Relaxed structures: CaZnSn

One point defect at a time was put into CaZnSn: Zn vacancy; Sn vacancy; Ca-on-Sn antisite. The perfect cell has 24 atoms. Its lattice was held, and the atoms relaxed.

A neutral Zn vacancy in CaZnSn (F-43m), 24-atom cell, relaxed in r2SCAN:
{"group": "F-43m", "cell": {"a": 13.323}, "sites": [["Ca", "16e", 0.1257, 0.1257, 0.1257], ["Ca", "16e", 0.1404, 0.1404, 0.6404], ["Sn", "16e", 0.1191, 0.1191, 0.8809], ["Sn", "16e", 0.1231, 0.1231, 0.3769], ["Zn", "4c", 0.25, 0.25, 0.25], ["Zn", "24f", 0, 0, 0.2538]]}

A neutral Zn vacancy in CaZnSn (F-43m), 24-atom cell, relaxed in PBEsol:
{"group": "F-43m", "cell": {"a": 13.196}, "sites": [["Ca", "16e", 0.1259, 0.1259, 0.1259], ["Ca", "16e", 0.1406, 0.1406, 0.6406], ["Sn", "16e", 0.1186, 0.1186, 0.8814], ["Sn", "16e", 0.123, 0.123, 0.377], ["Zn", "4c", 0.25, 0.25, 0.25], ["Zn", "24f", 0, 0, 0.254]]}

A neutral Zn vacancy in CaZnSn (F-43m), 24-atom cell, relaxed in r2SCAN+SOC:
{"group": "F-43m", "cell": {"a": 13.321}, "sites": [["Ca", "16e", 0.1256, 0.1256, 0.1256], ["Ca", "16e", 0.1404, 0.1404, 0.6404], ["Sn", "16e", 0.1191, 0.1191, 0.8809], ["Sn", "16e", 0.1231, 0.1231, 0.3769], ["Zn", "4c", 0.25, 0.25, 0.25], ["Zn", "24f", 0, 0, 0.2539]]}

A neutral Sn vacancy in CaZnSn (F-43m), 24-atom cell, relaxed in r2SCAN:
{"group": "F-43m", "cell": {"a": 13.323}, "sites": [["Ca", "4a", 0, 0, 0], ["Ca", "4b", 0, 0, 0.5], ["Ca", "24g", 0.0031, 0.25, 0.75], ["Sn", "4c", 0.25, 0.25, 0.25], ["Sn", "24f", 0, 0, 0.2485], ["Zn", "16e", 0.122, 0.122, 0.622], ["Zn", "16e", 0.1257, 0.1257, 0.1257]]}

A neutral Sn vacancy in CaZnSn (F-43m), 24-atom cell, relaxed in PBEsol:
{"group": "F-43m", "cell": {"a": 13.196}, "sites": [["Ca", "4a", 0, 0, 0], ["Ca", "4b", 0, 0, 0.5], ["Ca", "24g", 0.0025, 0.25, 0.75], ["Sn", "4c", 0.25, 0.25, 0.25], ["Sn", "24f", 0, 0, 0.2482], ["Zn", "16e", 0.1222, 0.1222, 0.6222], ["Zn", "16e", 0.1255, 0.1255, 0.1255]]}

A neutral Sn vacancy in CaZnSn (F-43m), 24-atom cell, relaxed in r2SCAN+SOC:
{"group": "F-43m", "cell": {"a": 13.321}, "sites": [["Ca", "4a", 0, 0, 0], ["Ca", "4b", 0, 0, 0.5], ["Ca", "24g", 0.0031, 0.25, 0.75], ["Sn", "4c", 0.25, 0.25, 0.25], ["Sn", "24f", 0, 0, 0.2485], ["Zn", "16e", 0.122, 0.122, 0.622], ["Zn", "16e", 0.1257, 0.1257, 0.1257]]}

A neutral Ca-on-Sn antisite in CaZnSn (F-43m), 24-atom cell, relaxed in r2SCAN:
{"group": "F-43m", "cell": {"a": 13.323}, "sites": [["Ca", "4a", 0, 0, 0], ["Ca", "4b", 0, 0, 0.5], ["Ca", "4d", 0.25, 0.25, 0.75], ["Ca", "24g", 0.0072, 0.25, 0.25], ["Sn", "4c", 0.25, 0.25, 0.25], ["Sn", "24f", 0, 0, 0.2501], ["Zn", "16e", 0.1232, 0.1232, 0.6232], ["Zn", "16e", 0.1234, 0.1234, 0.1234]]}

A neutral Ca-on-Sn antisite in CaZnSn (F-43m), 24-atom cell, relaxed in PBEsol:
{"group": "F-43m", "cell": {"a": 13.196}, "sites": [["Ca", "4a", 0, 0, 0], ["Ca", "4b", 0, 0, 0.5], ["Ca", "4d", 0.25, 0.25, 0.75], ["Ca", "24g", 0.0074, 0.25, 0.25], ["Sn", "4c", 0.25, 0.25, 0.25], ["Sn", "24f", 0, 0, 0.2495], ["Zn", "16e", 0.1228, 0.1228, 0.6228], ["Zn", "16e", 0.1235, 0.1235, 0.1235]]}

A neutral Ca-on-Sn antisite in CaZnSn (F-43m), 24-atom cell, relaxed in r2SCAN+SOC:
{"group": "F-43m", "cell": {"a": 13.321}, "sites": [["Ca", "4a", 0, 0, 0], ["Ca", "4b", 0, 0, 0.5], ["Ca", "4d", 0.25, 0.25, 0.75], ["Ca", "24g", 0.0072, 0.25, 0.25], ["Sn", "4c", 0.25, 0.25, 0.25], ["Sn", "24f", 0, 0, 0.2501], ["Zn", "16e", 0.1233, 0.1233, 0.6233], ["Zn", "16e", 0.1234, 0.1234, 0.1234]]}
